Computed properties of IrNi2InB (P4/mmm)

The starting structure is a calculated one from the Alexandria database (agm001655886).

Structure relaxed by r2SCAN in our DFT code. Relaxed separately: the hybrid HSE06 (our DFT code).

Computing times, on virtual CPUs of a shared AMD EPYC server
Method | k-points | One run
r2SCAN (our DFT code) | 9×9×9 | 39 s on 1 CPU
r2SCAN (VASP) | 9×9×9 | not given
r2SCAN (our DFT code, second run) | 9×9×9 | 29 s on 1 CPU
OFR2 (VASP) | 9×9×9 | not given
HSE06 (our DFT code) | 7×7×7 | 56 s on 2 CPUs
HSEsol (our DFT code) | 7×7×7 | 51 s on 2 CPUs
PBEsol+DMFT (w2dynamics) | 16×16×14 | not given
One run is the wall time to compute the 5-atom cell from scratch, at fixed geometry with those k-points, plus any analysis of its bands, orbitals and charges, which differs between methods. DMFT's k-points and times are for primitive cells, which can have fewer atoms, and one run covers its bands and all the iterations of its loop.

The properties listed below are for a state with no moment on Ni. HSE06 tends to make a metal's bands too wide and its moments too large, so a GGA is often nearer to measurement.

Property | Method and value
Formation energy (eV/atom) | r2SCAN gives −0.212, HSE06 gives −0.277
Volume per atom (Å³) | r2SCAN gives 12.62, HSE06 gives 12.55

It has no band gap in r2SCAN, and the states at the Fermi level are mainly Ni d and Ir d. It has none in HSE06 or HSEsol either. Dynamical mean-field theory (PBEsol+DMFT in w2dynamics; U = 8.5 eV and J = 0.93 eV on Ni d) describes the paramagnet at 600 K. Such results depend on U and J. The paramagnet is a Fermi liquid. It has a mass enhancement of 1.2 and no large unscreened d moment.

At 0 K, PBEsol in our DFT code finds no imaginary vibration in a supercell of 135 atoms.

The crystal is tetragonal (P4/mmm). Its primitive cell in POSCAR format:
IrNi2InB
1.0
3.9463 0 0
0 3.9463 0
0 0 4.0518
B Ni In Ir
1 2 1 1
Direct
0 0 0.5
0 0.5 0.5
0.5 0 0.5
0.5 0.5 0
0 0 0